Monoclinic Ba3Sr5Si16 from first principles

Ba3Sr5Si16 was derived from BaSi2 (Pnma) by replacing 62.5% of the Ba by Sr in an ordered pattern.

Our DFT code relaxed the cell in r2SCAN, with our DFT code's soft PAW datasets, plane waves to 500 eV, Gaussian smearing of 0.02 eV. That geometry also served for the hybrid HSE06 (Quantum ESPRESSO).

Computing times, on virtual CPUs of a shared AMD EPYC server
Method | k-points | One run
r2SCAN (our DFT code) | 3×3×2 | 71 s on 2 CPUs
r2SCAN+D3(BJ) (our DFT code) | 3×3×2 | 42 s on 2 CPUs
HSE06 (Quantum ESPRESSO) | 1×2×1 | not given
DD-RSH-CAM (VASP) | 1×2×1 | not given
One run is the wall time to compute the 24-atom cell from scratch, at fixed geometry with those k-points, plus any analysis of its bands, orbitals and charges, which differs between methods. One run of DD-RSH-CAM (VASP) leaves out the run for its permittivity.

The HSE06 k-mesh misses a band edge, which was reached by a step of 0.20 eV along the r2SCAN bands.

The crystal is monoclinic (Pm). Its primitive cell in fractional coordinates:
a, b, c = 8.95, 6.56, 11.274 Å; α, β, γ = 90°, 90.12°, 90°
Si 0.6973 0.25 0.9606
Si 0.306 0.75 0.034
Si 0.798 0.75 0.4644
Si 0.2017 0.25 0.542
Si 0.9107 0.25 0.0924
Si 0.0938 0.75 0.9021
Si 0.5808 0.75 0.5921
Si 0.4145 0.25 0.4118
Si 0.6891 0.0678 0.1439
Si 0.3165 0.9322 0.8507
Si 0.8021 0.9329 0.6475
Si 0.1916 0.0685 0.3584
Si 0.1916 0.4315 0.3584
Si 0.8021 0.5671 0.6475
Si 0.3165 0.5678 0.8507
Si 0.6891 0.4322 0.1439
Sr 0.5162 0.25 0.6918
Sr 0.8486 0.25 0.4076
Sr 0.1455 0.75 0.5948
Sr 0.6512 0.75 0.9035
Sr 0.3524 0.25 0.0938
Ba 0.4815 0.75 0.3093
Ba 0.9853 0.75 0.1889
Ba 0.0179 0.25 0.8098

Band gap (eV): r2SCAN gives 0.94, HSE06 gives 1.28
Formation energy (eV/atom): r2SCAN gives −0.390
Volume per atom (Å³): r2SCAN gives 27.58

In r2SCAN the gap is indirect; the valence edge is mainly Si p; the conduction edge is mainly Si p and Ba d. PBEsol in our DFT code disagrees on the band gap, giving 0.52 eV.

The measured band gap is 1.15 eV (quoted by Imai et al., 2024; one of 2 reports; on samples of about this composition whose sites are disordered), while HSE06 gives 1.28 eV.

At 0 K, r2SCAN finds no imaginary vibration at the zone centre. Its r2SCAN energy of mixing from BaSi2 and SrSi2 in the Pnma structure is +28 meV/atom.